Relaxed structures from a DFT study of B on N's site in Si2ON2 (Cmc21)

They can include metastable forms and reference structures, such as a clean host or a free molecule. Learned potentials proposed many of the starting structures, and made any amorphous part.

A periodic cell (BN63O32Si64, charge +2), relaxed in r2SCAN:
160
Lattice="-8.8846 0 9.712 8.8846 0 9.712 -8.8846 11.0019 0" pbc="T T T"
N -6.67 7.864 0.966
Si -7.422 9.404 1.933
Si -5.906 6.661 2.036
Si -2.832 1.899 2.449
Si -1.543 4.661 2.45
O -4.422 6.969 2.448
O -8.948 9.459 2.393
N -1.857 0.636 3.169
N -2.47 3.414 3.199
B 2.28 0.265 3.338
N -6.969 6.216 3.258
N -6.487 9.803 3.306
Si -1.531 0.815 4.865
Si -5.983 3.645 4.934
Si -2.838 3.567 4.873
Si -1.57 6.335 4.881
Si -7.314 6.42 4.931
Si -11.756 9.091 4.89
Si -2.9 9.081 4.856
Si -6.083 9.271 4.961
Si 1.627 0.875 5.082
O 0.03 1.197 5.101
O -4.404 3.933 5.135
O -8.902 6.675 5.095
O -4.473 9.434 5.065
N -2.497 2.041 5.609
N -6.404 2.135 5.64
N -1.903 4.809 5.625
N -2.539 7.565 5.605
N -6.453 7.713 5.627
N -10.767 10.304 5.629
N -6.9 4.912 5.655
N 2.478 2.182 5.793
N -6.909 10.416 5.894
Si -2.877 1.918 7.288
Si -6.02 1.972 7.304
Si -10.437 4.678 7.292
Si -7.3 4.736 7.321
Si -1.584 4.683 7.307
Si 1.566 4.748 7.347
Si -11.742 7.419 7.302
Si -2.914 7.44 7.277
Si -6.056 7.52 7.323
Si -10.444 10.191 7.319
Si -1.582 10.169 7.292
Si 2.868 2.027 7.443
O -4.454 1.608 7.541
O -8.864 4.369 7.535
O -4.489 7.156 7.508
Si -7.322 10.259 7.504
O 0.001 4.436 7.624
O 4.437 1.683 7.662
O -8.893 9.909 7.695
N -6.985 0.743 8.028
N -2.495 3.426 8.043
N -6.367 3.492 8.046
N -10.802 6.188 8.048
N -2.011 6.19 8.046
N -11.381 8.938 8.042
N -2.526 8.938 8.045
N -1.952 0.694 8.066
N -6.946 6.248 8.072
N 1.917 6.303 8.104
N 1.932 0.799 8.197
N 2.509 3.577 8.186
N -6.403 8.983 8.163
Si -14.806 9.219 9.611
Si -1.575 0.847 9.74
Si 7.288 0.825 9.714
Si -7.355 0.902 9.697
Si -11.69 3.588 9.74
Si -6.016 3.631 9.716
Si -2.894 3.562 9.71
Si -10.401 6.321 9.713
Si -1.71 6.325 9.721
Si 1.423 6.517 9.702
Si -11.677 9.07 9.72
Si -2.916 9.093 9.712
Si 1.553 0.944 9.846
Si 2.966 3.71 9.82
Si -7.284 6.375 9.758
Si -6.026 9.138 9.817
O -8.917 1.165 9.998
O -4.447 3.922 9.963
O -0.117 6.639 10.009
O -8.854 6.681 9.991
O -13.274 9.326 9.998
O -4.457 9.47 10.018
O -0.027 1.227 10.064
O 4.523 3.989 10.056
N -15.853 10.344 10.321
N -6.403 2.116 10.435
N -2.529 2.068 10.482
N 6.376 2.064 10.482
N -10.765 4.821 10.484
N -2.001 4.817 10.473
N -6.915 4.86 10.506
N -11.316 7.567 10.463
N -6.389 7.618 10.54
N -2.58 7.58 10.487
N -10.808 10.328 10.486
N -1.975 10.322 10.452
N 2.45 2.251 10.583
N -6.931 10.416 10.555
N 2.252 5.21 10.687
Si -6.018 1.89 12.092
Si -1.625 4.677 12.135
Si -11.692 7.404 12.116
Si -1.598 10.104 12.103
Si -2.866 1.927 12.16
Si 2.894 1.968 12.228
Si -7.296 4.67 12.178
Si -6.03 7.444 12.204
Si -2.912 7.423 12.173
Si -10.464 10.177 12.167
Si -7.326 10.217 12.212
O -0.021 4.325 12.254
Si 1.522 4.672 12.282
O -4.439 1.632 12.41
O 4.465 1.609 12.429
O -8.867 4.338 12.409
O -8.895 9.862 12.448
O -4.467 7.09 12.465
N -1.961 0.679 12.92
N 1.925 0.743 12.944
N -6.433 3.377 12.944
N -2.487 3.43 12.921
N -10.822 6.171 12.917
N -6.95 6.185 12.94
N -1.945 6.186 12.899
N -11.426 8.918 12.886
N -2.538 8.933 12.922
N -6.383 8.971 12.939
N 2.523 3.493 12.97
Si -1.598 0.834 14.596
Si 1.546 0.89 14.612
Si -6.031 3.606 14.617
Si -2.887 3.584 14.588
Si -1.591 6.329 14.581
Si -7.323 6.364 14.602
Si -6.004 9.132 14.601
O -4.454 3.946 14.811
O -0.031 1.188 14.857
O -8.893 6.699 14.857
O -4.433 9.453 14.876
N -2.551 2.065 15.345
N -1.936 4.814 15.333
N -6.377 7.607 15.336
N -2.523 7.564 15.336
N -10.839 10.309 15.329
N -6.95 10.37 15.337
N -6.933 4.877 15.394
Si -2.877 1.94 17.028
Si -5.977 7.468 16.983
Si -7.335 10.227 16.995
O -4.435 7.083 17.297
O -8.887 9.833 17.268
N -6.321 8.992 17.708
N -1.947 0.683 17.751
N -2.472 3.444 17.777

A periodic cell (BN63O32Si64, charge +4), relaxed in r2SCAN:
160
Lattice="-8.8846 0 9.712 8.8846 0 9.712 -8.8846 11.0019 0" pbc="T T T"
N -6.715 7.881 0.942
Si -5.917 6.653 2.031
Si -7.479 9.218 1.993
Si -2.838 1.945 2.441
O -4.431 6.976 2.414
O -8.965 9.482 2.415
N -6.247 9.53 3.144
N -1.893 0.663 3.16
N -2.436 3.441 3.203
N -7.011 6.258 3.247
Si 1.556 1.114 4.836
Si -1.582 0.859 4.853
Si -2.848 3.603 4.867
Si -1.582 6.357 4.89
Si -7.311 6.486 4.935
Si -11.781 9.119 4.898
Si -5.995 9.337 4.888
Si -5.995 3.704 4.951
O -0.034 1.297 5.075
O -4.412 3.983 5.106
O -8.901 6.754 5.088
O -4.41 9.547 5.103
N -2.549 2.072 5.61
N -1.912 4.833 5.633
N -2.565 7.583 5.6
N -6.433 7.805 5.58
N -10.795 10.342 5.602
N -6.907 10.588 5.603
N -6.429 2.212 5.706
N 2.473 2.3 5.707
N -6.884 4.986 5.681
Si -2.905 1.946 7.285
Si -10.414 4.711 7.301
Si -1.601 4.708 7.314
Si 1.546 4.822 7.338
Si -11.755 7.45 7.313
Si -2.929 7.468 7.273
Si -6.06 7.611 7.286
Si -10.44 10.22 7.272
Si -1.573 10.187 7.317
Si -7.308 10.385 7.288
Si -6.034 2.04 7.372
Si 2.862 2.111 7.369
Si -7.282 4.805 7.356
O -4.506 7.221 7.509
O -8.861 9.987 7.514
O -4.474 1.645 7.588
O 4.42 1.745 7.617
O -8.844 4.435 7.571
O -0.011 4.477 7.626
N -1.971 0.71 8.045
N -2.041 6.21 8.049
N -11.338 8.963 8.044
N -2.511 8.951 8.047
N -6.407 9.12 8.04
N 1.912 0.881 8.091
N -6.398 3.537 8.146
N -2.523 3.451 8.06
N 2.516 3.652 8.147
N -10.833 6.205 8.054
N -6.948 6.344 8.058
N 1.878 6.373 8.109
N -6.955 0.786 8.164
Si -1.542 0.844 9.687
Si 7.246 0.806 9.73
Si -11.665 3.623 9.737
Si -2.951 3.585 9.714
Si -10.392 6.34 9.711
Si -1.76 6.354 9.72
Si -7.283 6.48 9.741
Si 1.373 6.519 9.696
Si -11.62 9.08 9.717
Si -2.962 9.11 9.699
Si -14.745 9.238 9.676
Si -6.068 9.247 9.727
Si -7.368 0.952 9.812
Si 1.561 1.014 9.763
Si -6.101 3.661 9.838
Si 2.985 3.756 9.787
O -4.494 9.536 9.937
O -0.023 1.307 10
O 4.545 4.035 10.038
O -0.159 6.631 10.048
O -8.858 6.752 9.964
O -13.22 9.356 10.048
O -8.935 0.927 10.068
O -4.505 3.775 10.061
N -2.504 2.07 10.484
N 6.401 2.094 10.478
N 2.443 2.308 10.549
N -10.714 4.835 10.492
N -2.082 4.85 10.482
N -6.892 4.996 10.539
N -11.31 7.581 10.467
N -2.626 7.604 10.487
N -6.424 7.749 10.509
N -10.755 10.345 10.48
N -2.04 10.319 10.473
N -6.943 10.512 10.518
N -6.673 2.228 10.678
N 2.241 5.237 10.679
N -15.563 10.468 10.685
Si -2.475 2.005 12.134
Si -1.663 4.758 12.129
Si -11.694 7.408 12.115
Si -1.654 10.132 12.114
B -14.7 10.651 12.057
Si 2.883 2.04 12.206
O -0.071 4.351 12.24
Si -10.382 4.683 12.174
Si -7.27 4.838 12.204
Si -2.959 7.461 12.174
Si -6.055 7.575 12.182
Si -10.436 10.157 12.159
Si -7.305 10.313 12.19
O -5.174 0.81 12.336
Si 1.482 4.702 12.28
O 4.453 1.688 12.403
Si -6.443 2 12.404
O -4.513 7.134 12.445
O -8.81 4.38 12.46
O -8.869 9.93 12.459
N -2.525 3.463 12.934
N -10.812 6.192 12.922
N -1.983 6.231 12.913
N -11.423 8.936 12.883
N -2.566 8.953 12.933
N -6.36 9.091 12.945
N -1.97 0.669 12.955
N 1.927 0.825 12.951
N 2.488 3.544 12.984
N -6.273 3.612 12.971
N -7 6.355 12.954
Si 1.559 0.971 14.627
Si -2.86 3.622 14.645
Si -1.586 6.378 14.593
Si -7.352 6.494 14.624
Si -11.748 9.106 14.58
Si -6.016 9.233 14.62
Si -1.577 0.848 14.653
Si -5.975 3.783 14.665
O -0.027 1.266 14.838
O -4.396 4.058 14.905
O -8.924 6.764 14.901
O -4.444 9.508 14.908
N -1.866 4.838 15.326
N -2.55 7.588 15.345
N -10.775 10.314 15.34
N -2.551 2.082 15.351
N -6.92 5.011 15.404
N -6.424 7.733 15.382
N -6.938 10.474 15.394
Si -2.883 1.97 17.042
Si -6.011 7.553 17.019
Si -7.334 10.311 17.048
O -4.465 7.19 17.333
O -8.875 9.898 17.326
N -1.966 0.702 17.763
N -2.446 3.468 17.773
N -6.358 9.075 17.807

A periodic cell (BN63O32Si64, charge -1, atomic moments summing to 0.4 μB), relaxed in r2SCAN:
160
Lattice="-8.8846 0 9.712 8.8846 0 9.712 -8.8846 11.0019 0" pbc="T T T"
N -6.361 7.553 0.734
Si -2.82 1.899 2.445
Si -1.548 4.665 2.431
Si -6.006 7.428 2.417
Si -7.444 10.091 2.353
O -8.981 9.503 2.511
O -4.433 7.089 2.67
B 1.631 0.778 3.096
N -1.862 0.657 3.202
N -2.468 3.419 3.191
N -6.938 6.186 3.169
N -6.407 8.923 3.157
Si -7.312 6.355 4.838
Si -6.05 9.123 4.829
Si -1.575 0.817 4.907
Si 1.474 0.871 4.932
Si -6.015 3.594 4.852
Si -2.878 3.575 4.856
Si -1.581 6.328 4.857
O -4.445 3.937 5.086
O -8.889 6.667 5.087
O -4.459 9.414 5.069
O -0.08 1.159 5.433
N -6.383 2.08 5.602
N -2.566 2.053 5.6
N -6.95 4.839 5.587
N -1.945 4.814 5.609
N -6.394 7.596 5.596
N -2.513 7.571 5.604
N -10.852 10.295 5.622
N 2.473 2.11 5.655
N -6.942 10.337 5.652
Si -6.025 1.938 7.282
Si -2.885 1.924 7.285
Si 2.874 1.943 7.298
Si -7.313 4.698 7.26
Si -1.566 4.672 7.28
Si 1.582 4.675 7.273
Si -11.759 7.417 7.283
Si -6.023 7.447 7.267
Si -2.878 7.425 7.279
Si -10.458 10.17 7.291
Si -7.314 10.188 7.302
Si -1.574 10.174 7.281
O -4.455 1.612 7.545
O 4.448 1.607 7.546
O -8.881 4.358 7.518
O 0.007 4.353 7.521
O -4.452 7.107 7.52
O -8.889 9.855 7.567
N -6.95 0.696 8.024
N -1.964 0.678 8.043
N -2.486 3.43 8.034
N -6.369 3.473 7.997
N -10.831 6.179 8.039
N -6.953 6.207 8.019
N -1.948 6.184 8.034
N 1.94 6.188 8.027
N -11.383 8.923 8.041
N -6.389 8.942 8.046
N -2.504 8.934 8.035
N 1.95 0.697 8.056
N 2.51 3.453 8.056
Si -7.287 0.825 9.724
Si -1.573 0.834 9.71
Si 1.577 0.842 9.72
Si 7.33 0.83 9.711
Si -11.74 3.575 9.724
Si -5.991 3.611 9.669
Si -2.859 3.592 9.706
Si 2.882 3.586 9.722
Si -10.456 6.33 9.71
Si -7.315 6.345 9.695
Si -1.57 6.339 9.709
Si 1.576 6.33 9.702
Si -14.899 9.064 9.676
Si -11.756 9.079 9.711
Si -6.022 9.089 9.712
Si -2.878 9.089 9.708
O -8.871 1.163 9.933
O -4.422 3.968 9.921
O -8.887 6.669 9.947
O 0.004 6.663 9.944
O -13.328 9.401 9.941
O 0.001 1.161 9.962
O 4.457 3.905 9.975
O -4.45 9.406 9.956
N -6.314 2.097 10.379
N -6.935 4.839 10.44
N -15.884 10.253 10.374
N -2.492 2.082 10.462
N 2.519 2.072 10.475
N 6.41 2.07 10.479
N -10.814 4.82 10.471
N -1.925 4.826 10.465
N 1.944 4.822 10.463
N -11.382 7.568 10.467
N -6.398 7.584 10.462
N -2.505 7.576 10.465
N -10.829 10.322 10.466
N -6.943 10.331 10.47
N -1.982 10.341 10.466
Si -2.871 1.933 12.136
Si 2.904 1.925 12.145
Si -6.018 1.968 12.096
Si -7.285 4.699 12.123
Si -1.565 4.678 12.14
Si 1.58 4.676 12.136
Si -11.749 7.419 12.14
Si -6.031 7.437 12.133
Si -2.897 7.419 12.137
Si -1.588 10.118 12.132
Si -10.456 10.18 12.14
Si -7.308 10.189 12.141
O -4.432 1.621 12.368
O 4.48 1.586 12.398
O -8.858 4.349 12.374
O 0.008 4.352 12.39
O -4.466 7.068 12.37
O -8.88 9.864 12.388
N -1.943 0.688 12.892
N 1.958 0.694 12.894
N -2.487 3.439 12.899
N 2.517 3.438 12.888
N -6.277 3.539 12.856
N -10.821 6.176 12.893
N -6.985 6.225 12.878
N -1.95 6.189 12.889
N -11.377 8.932 12.891
N -2.593 8.94 12.895
N -6.377 8.951 12.89
Si -1.575 0.829 14.566
Si 1.573 0.839 14.565
Si -6.008 3.579 14.554
Si -2.869 3.579 14.57
Si -7.327 6.332 14.557
Si -1.576 6.332 14.563
Si -11.773 9.084 14.56
Si -6.032 9.086 14.569
Si -2.904 9.072 14.576
O -0.002 1.16 14.803
O -4.433 3.9 14.846
O -8.898 6.657 14.825
O -4.467 9.405 14.852
N -2.495 2.069 15.326
N -6.937 4.83 15.31
N -1.937 4.82 15.32
N -6.396 7.57 15.305
N -2.513 7.56 15.32
N -10.836 10.319 15.319
N -6.958 10.328 15.316
Si -2.866 1.923 17
Si -1.572 4.672 16.994
Si -6.015 7.419 16.973
Si -7.314 10.184 16.996
O -4.445 7.08 17.228
O -8.887 9.841 17.231
N -1.939 0.682 17.749
N -6.367 8.931 17.71
N -2.489 3.431 17.759

A periodic cell (BN63O32Si64, charge +1, atomic moments summing to 0.7 μB), relaxed in r2SCAN:
160
Lattice="-8.8846 0 9.712 8.8846 0 9.712 -8.8846 11.0019 0" pbc="T T T"
N -6.364 7.566 0.754
Si -2.853 1.925 2.425
Si -1.557 4.669 2.431
Si -5.979 7.388 2.424
Si -7.488 9.935 2.353
O -9.031 9.577 2.566
O -4.414 7.096 2.685
B 1.907 0.654 3.074
N -1.905 0.671 3.17
N -2.483 3.428 3.188
N -6.929 6.179 3.181
N -6.413 8.897 3.186
Si -1.607 0.818 4.858
Si -6.01 3.584 4.855
Si -2.872 3.584 4.858
Si -7.313 6.332 4.851
Si -1.574 6.331 4.862
Si -11.786 9.074 4.872
Si -6.019 9.068 4.863
Si 1.537 0.837 5.018
O -0.03 1.193 5.13
O -4.44 3.92 5.099
O -8.882 6.673 5.092
O -4.45 9.419 5.063
N -6.374 2.071 5.609
N -2.523 2.062 5.605
N 2.506 2.092 5.642
N -6.95 4.822 5.598
N -1.938 4.818 5.613
N -6.381 7.567 5.614
N -2.512 7.571 5.604
N -10.823 10.308 5.606
N -6.93 10.31 5.65
Si -6.01 1.928 7.281
Si -2.874 1.926 7.287
Si 2.904 1.933 7.32
Si -7.32 4.686 7.268
Si -1.566 4.677 7.286
Si 1.576 4.676 7.287
Si -11.754 7.423 7.288
Si -6.01 7.419 7.287
Si -2.869 7.424 7.28
Si -10.459 10.174 7.286
Si -7.308 10.162 7.328
Si -1.565 10.174 7.286
O -4.443 1.598 7.547
O 4.469 1.59 7.545
O -8.883 4.35 7.531
O 0.007 4.343 7.532
O -4.44 7.095 7.533
O -8.884 9.855 7.538
N -6.947 0.689 8.043
N -1.938 0.687 8.034
N 1.957 0.686 8.044
N -2.494 3.435 8.037
N 2.515 3.444 8.048
N -6.37 3.457 8.006
N -10.825 6.186 8.04
N -6.949 6.191 8.033
N -1.934 6.191 8.037
N 1.943 6.187 8.04
N -11.383 8.935 8.042
N -2.507 8.938 8.031
N -6.383 8.924 8.052
Si -7.306 0.835 9.714
Si -1.555 0.836 9.706
Si 1.584 0.84 9.722
Si 7.315 0.831 9.719
Si -11.744 3.59 9.715
Si -5.999 3.632 9.665
Si -2.852 3.593 9.711
Si 2.885 3.589 9.722
Si -10.455 6.334 9.712
Si -7.32 6.347 9.704
Si -1.567 6.344 9.712
Si 1.571 6.331 9.711
Si -14.856 9.059 9.692
Si -11.735 9.088 9.717
Si -6.022 9.081 9.725
Si -2.89 9.076 9.698
O -8.873 1.126 10.022
O 0.014 1.172 9.952
O -4.429 3.925 9.953
O 4.455 3.919 9.968
O -8.887 6.672 9.956
O 0.006 6.678 9.963
O -13.309 9.429 9.971
O -4.455 9.403 9.958
N -6.351 2.105 10.409
N -15.863 10.271 10.436
N -2.472 2.083 10.463
N 2.522 2.073 10.469
N 6.401 2.08 10.467
N -10.814 4.825 10.471
N -6.938 4.838 10.455
N -1.928 4.832 10.468
N 1.947 4.824 10.467
N -11.379 7.575 10.468
N -6.398 7.578 10.471
N -2.509 7.576 10.468
N -10.805 10.328 10.466
N -6.941 10.329 10.47
N -2 10.335 10.455
Si -2.802 1.936 12.139
Si 2.891 1.922 12.144
Si -5.896 2.064 12.064
Si -7.314 4.715 12.129
Si -1.558 4.69 12.142
Si 1.582 4.669 12.141
Si -11.725 7.426 12.143
Si -6.026 7.431 12.143
Si -2.904 7.409 12.138
Si -1.675 10.135 12.122
Si -10.432 10.175 12.14
Si -7.297 10.18 12.146
O -4.385 1.611 12.383
O 4.464 1.587 12.393
O -8.869 4.323 12.384
O 0.011 4.355 12.393
O -4.466 7.04 12.373
O -8.865 9.841 12.393
N -1.907 0.686 12.896
N 1.954 0.689 12.897
N -2.475 3.443 12.899
N 2.515 3.433 12.892
N -6.321 3.516 12.873
N -10.805 6.181 12.896
N -6.986 6.22 12.893
N -1.939 6.198 12.892
N -11.368 8.94 12.893
N -6.357 8.947 12.899
N -2.622 8.939 12.896
Si -1.557 0.829 14.574
Si 1.579 0.834 14.569
Si -5.998 3.604 14.57
Si -2.85 3.582 14.572
Si -7.328 6.34 14.573
Si -1.571 6.338 14.566
Si -11.752 9.085 14.564
Si -6.018 9.087 14.579
O 0.01 1.162 14.825
O -4.427 3.896 14.827
O -8.893 6.662 14.845
O -4.457 9.418 14.879
N -2.488 2.07 15.323
N -6.94 4.824 15.321
N -1.932 4.827 15.322
N -6.387 7.57 15.321
N -2.505 7.569 15.326
N -10.826 10.322 15.326
N -6.953 10.324 15.326
Si -2.845 1.929 16.999
Si -1.569 4.679 16.996
Si -6.011 7.419 16.989
Si -7.315 10.177 16.998
O -4.442 7.097 17.248
O -8.881 9.836 17.255
N -6.37 8.937 17.743
N -1.91 0.692 17.752
N -2.493 3.44 17.753

A periodic cell (BN63O32Si64, charge +3, atomic moments summing to 0.6 μB), relaxed in r2SCAN:
160
Lattice="-8.8846 0 9.712 8.8846 0 9.712 -8.8846 11.0019 0" pbc="T T T"
N -6.677 7.877 0.983
Si -7.454 9.352 1.907
Si -5.901 6.654 2.041
Si -2.844 1.905 2.437
Si -1.542 4.661 2.447
O -8.952 9.458 2.42
O -4.423 6.984 2.454
N -1.881 0.632 3.152
N -2.467 3.413 3.195
B 2.376 0.176 3.287
N -6.971 6.221 3.261
N -6.474 9.779 3.294
Si -1.546 0.812 4.835
Si -5.976 3.65 4.937
Si -2.828 3.57 4.87
Si -1.57 6.336 4.878
Si -7.313 6.418 4.935
Si -11.753 9.093 4.886
O 0.049 1.201 4.959
Si -6.049 9.255 4.975
Si 1.618 0.923 5.099
O -4.394 3.926 5.137
O -8.897 6.687 5.097
O -4.454 9.453 5.052
N -2.468 2.046 5.609
N -1.895 4.81 5.623
N -2.542 7.564 5.601
N -6.449 7.721 5.627
N -10.75 10.309 5.615
N -6.402 2.146 5.651
N -6.886 4.92 5.665
N 2.488 2.204 5.767
N -6.894 10.448 5.843
Si -2.867 1.92 7.286
Si -6.011 1.978 7.311
Si -10.429 4.683 7.291
Si -7.294 4.739 7.33
Si -1.581 4.686 7.307
Si -11.738 7.423 7.3
Si -2.909 7.441 7.274
Si -6.049 7.522 7.328
Si -10.439 10.194 7.309
Si -1.573 10.17 7.293
Si 2.883 2.044 7.439
Si 1.566 4.77 7.353
O -4.445 1.613 7.536
O -8.857 4.372 7.542
O -4.485 7.158 7.506
Si -7.311 10.277 7.481
O 4.443 1.685 7.64
O 0.005 4.44 7.626
O -8.876 9.92 7.647
N -2.493 3.428 8.045
N -10.799 6.191 8.045
N -2.007 6.191 8.044
N -11.37 8.942 8.038
N -2.519 8.938 8.04
N -1.943 0.694 8.061
N -6.969 0.75 8.053
N -6.367 3.492 8.069
N -6.945 6.257 8.075
N 1.918 6.32 8.111
N -6.388 9.007 8.137
N 1.929 0.818 8.173
N 2.52 3.59 8.173
Si -14.793 9.243 9.619
Si -1.57 0.847 9.735
Si 7.285 0.826 9.712
Si -7.363 0.909 9.713
Si -11.686 3.593 9.733
Si -6.022 3.641 9.736
Si -2.893 3.559 9.713
Si -10.4 6.323 9.71
Si -1.713 6.326 9.72
Si 1.417 6.524 9.706
Si -11.666 9.073 9.717
Si -2.914 9.092 9.704
Si 1.553 0.96 9.834
Si 2.972 3.722 9.815
Si -7.285 6.394 9.759
Si -6.021 9.158 9.804
O -8.921 1.169 10.01
O -0.025 1.242 10.048
O -4.45 3.898 9.991
O -8.855 6.691 9.994
O -0.121 6.65 10.019
O -13.264 9.345 10.008
O -4.452 9.484 10.004
O 4.528 4.001 10.05
N -1.963 10.315 10.442
N -15.844 10.361 10.362
N -6.423 2.12 10.492
N -2.534 2.059 10.485
N 6.37 2.065 10.472
N -10.755 4.82 10.481
N -2.001 4.817 10.471
N -6.913 4.878 10.515
N -11.322 7.566 10.457
N -6.39 7.641 10.532
N -2.587 7.579 10.483
N -10.792 10.327 10.483
N -6.926 10.435 10.543
N 2.447 2.266 10.574
N 2.253 5.221 10.688
Si -5.968 1.992 12.129
Si -1.626 4.68 12.133
Si -11.687 7.405 12.113
Si -1.615 10.101 12.097
Si -2.845 1.923 12.164
Si 2.89 1.981 12.223
Si -7.308 4.71 12.181
Si -2.918 7.419 12.17
Si -6.028 7.466 12.199
Si -10.447 10.174 12.162
Si -7.315 10.232 12.205
O -0.025 4.325 12.257
Si 1.518 4.674 12.285
O -4.434 1.608 12.444
O 4.457 1.618 12.42
O -8.864 4.335 12.42
O -8.88 9.864 12.443
O -4.472 7.083 12.459
N -1.949 0.675 12.92
N 1.925 0.757 12.943
N -2.497 3.432 12.918
N -10.819 6.17 12.914
N -6.96 6.215 12.943
N -1.944 6.188 12.897
N -11.414 8.92 12.882
N -2.547 8.93 12.917
N -6.367 8.992 12.939
N -6.418 3.423 12.965
N 2.525 3.503 12.973
Si -1.586 0.835 14.596
Si 1.552 0.903 14.613
Si -2.871 3.588 14.592
Si -6.012 3.665 14.637
Si -1.585 6.335 14.578
Si -7.328 6.399 14.606
Si -11.76 9.082 14.565
Si -5.994 9.153 14.604
O -4.436 3.963 14.829
O -0.025 1.198 14.86
O -8.897 6.715 14.863
O -4.423 9.468 14.885
N -2.546 2.065 15.339
N -1.917 4.817 15.329
N -6.378 7.631 15.344
N -2.52 7.568 15.334
N -10.823 10.309 15.328
N -6.94 10.389 15.345
N -6.93 4.909 15.4
Si -2.865 1.944 17.023
Si -5.974 7.486 16.99
Si -7.329 10.241 17.001
O -4.433 7.1 17.302
O -8.878 9.845 17.278
N -1.943 0.685 17.749
N -6.32 9.008 17.724
N -2.468 3.449 17.77

A periodic cell (BN31O16Si32, charge +2), relaxed in r2SCAN:
80
Lattice="8.8846 -5.5009 0 -8.8846 -5.5009 0 0 -5.5009 -9.712" pbc="T T T"
Si -2.871 -12.913 -9.693
Si 7.361 -10.122 -9.701
Si -2.804 -7.372 -9.697
O 4.488 -12.566 -9.456
O 0.064 -15.283 -9.443
O -4.447 -12.62 -9.41
O 0.02 -9.919 -9.445
N 2.671 -14.486 -9.212
N 1.968 -11.772 -8.983
N -6.927 -11.682 -9.03
N 2.49 -8.97 -8.969
N -2.393 -8.876 -8.965
N -2.462 -14.408 -8.926
N -1.977 -11.651 -8.945
N 7.005 -11.632 -8.926
Si -5.704 -9.172 -7.654
Si 1.502 -11.926 -7.353
Si 1.595 -6.393 -7.409
Si -1.599 -11.832 -7.281
Si 2.873 -9.136 -7.307
Si -2.653 -9.041 -7.299
Si 5.999 -9.031 -7.263
Si -1.548 -6.216 -7.249
O -0.035 -12.274 -7.07
O -4.258 -9.406 -7.092
O 4.434 -9.409 -7.038
O 0.079 -6.314 -6.962
N 1.976 -10.454 -6.565
N -6.619 -7.999 -6.556
N 2.47 -7.568 -6.566
N -2.572 -13.015 -6.511
N -1.828 -10.305 -6.52
N 6.918 -10.25 -6.468
N -2.333 -7.55 -6.517
B -7.137 -9.46 -6.421
Si 1.601 -10.244 -4.882
Si -2.863 -7.445 -4.88
Si 2.812 -7.407 -4.865
O -4.487 -7.234 -4.927
Si -1.534 -10.174 -4.83
Si -6.048 -7.561 -4.843
Si 5.926 -7.359 -4.837
Si -1.736 -4.629 -4.77
O 0.049 -9.892 -4.586
O 4.354 -6.968 -4.631
Si 1.332 -4.618 -4.649
O -0.203 -4.316 -4.285
N 1.955 -11.777 -4.155
N 2.54 -8.973 -4.178
N 1.795 -6.202 -4.154
N -1.97 -11.666 -4.087
N -2.47 -8.924 -4.091
N 6.219 -8.879 -4.08
N -2.108 -6.154 -4.064
N -6.412 -8.996 -4.005
Si 2.868 -9.107 -2.492
Si -7.318 -6.403 -2.472
Si 1.501 -6.359 -2.455
Si -2.838 -9.083 -2.411
Si -1.64 -6.313 -2.416
Si 7.324 -6.324 -2.426
Si 2.913 -3.644 -2.361
Si -2.917 -3.541 -2.389
O 0.003 -12.225 -2.211
O -4.403 -9.464 -2.157
O -0.064 -6.662 -2.186
O 4.41 -9.406 -2.11
N 1.908 -10.358 -1.785
N 2.495 -7.574 -1.775
N -1.873 -10.298 -1.661
N -6.36 -7.605 -1.679
N -2.537 -7.564 -1.653
N 6.379 -7.532 -1.658
N 1.95 -4.88 -1.665
N -1.967 -4.791 -1.671
Si 2.948 -7.397 -0.138
Si -7.304 -4.682 -0.128
Si -1.559 -4.67 -0.017
Si 1.575 -4.729 -0.002
Si 2.9 -1.969 -0.022

A periodic cell (BN31O16Si32, charge +2), relaxed in r2SCAN:
80
Lattice="8.8846 -5.5009 0 -8.8846 -5.5009 0 0 -5.5009 -9.712" pbc="T T T"
Si 1.575 -10.096 -9.664
Si 2.929 -7.35 -9.661
Si 2.816 -12.891 -9.634
Si -7.368 -10.158 -9.648
O -4.381 -12.533 -9.452
O -0.003 -9.794 -9.46
O -0.065 -15.424 -9.387
O 4.4 -12.731 -9.394
N -2.55 -14.479 -9.008
N -1.845 -11.741 -8.976
N 6.831 -11.745 -9.028
N -2.569 -9.023 -8.968
N -6.952 -11.664 -8.931
N 1.962 -11.605 -8.899
N 2.509 -8.858 -8.915
N 2.341 -14.383 -8.802
Si -1.721 -6.493 -7.382
Si 1.287 -6.508 -7.39
Si -1.523 -11.872 -7.297
Si -2.95 -9.188 -7.293
Si 6.004 -9.113 -7.34
Si 1.591 -11.73 -7.227
Si 2.87 -9.008 -7.247
Si -6.005 -8.943 -7.183
O -0.209 -7.105 -7.243
O 0.05 -12.142 -6.97
O -4.544 -9.569 -6.972
O 4.435 -9.343 -6.984
N -2.394 -13.158 -6.56
N 6.91 -10.436 -6.632
N -2.679 -7.647 -6.556
N -1.99 -10.388 -6.535
N 1.932 -10.228 -6.476
N 2.438 -7.475 -6.504
N 2.58 -12.945 -6.438
B 1.066 -4.761 -6.448
O 0.295 -4.442 -5.317
Si -1.603 -4.782 -4.993
Si -1.608 -10.211 -4.866
Si -2.861 -7.46 -4.861
Si 6.111 -7.489 -4.899
Si 2.921 -7.407 -4.857
Si 1.521 -10.073 -4.81
Si -5.93 -7.215 -4.759
O 4.521 -7.254 -4.675
Si 1.998 -4.542 -4.717
O -0.058 -9.812 -4.61
O -4.361 -6.934 -4.506
N -1.785 -6.254 -4.171
N -1.916 -11.733 -4.113
N -2.563 -8.98 -4.118
N 6.583 -8.999 -4.136
N 1.965 -11.553 -4.028
N 2.407 -8.821 -4.042
N -6.287 -8.728 -3.966
N 2.191 -6.055 -4.036
Si -1.487 -6.354 -2.451
Si -2.825 -3.64 -2.469
Si -2.83 -9.096 -2.425
Si 2.88 -9.04 -2.398
Si 7.327 -6.371 -2.434
Si -7.305 -6.259 -2.359
Si 1.679 -6.261 -2.368
O 4.462 -9.426 -2.325
O 0.105 -6.604 -2.267
Si 2.946 -3.477 -2.284
O 0.022 -12.17 -2.162
O -4.395 -9.371 -2.079
N -1.922 -10.356 -1.703
N -2.412 -7.587 -1.698
N 6.376 -7.627 -1.709
N -1.912 -4.865 -1.69
N 1.941 -10.246 -1.595
N -6.336 -7.47 -1.61
N 2.537 -7.535 -1.604
N 1.98 -4.739 -1.624
Si -2.826 -7.434 -0.025
Si -1.555 -4.706 -0.004
Si 7.256 -4.734 -0.021
Si -2.93 -2.016 -0.045
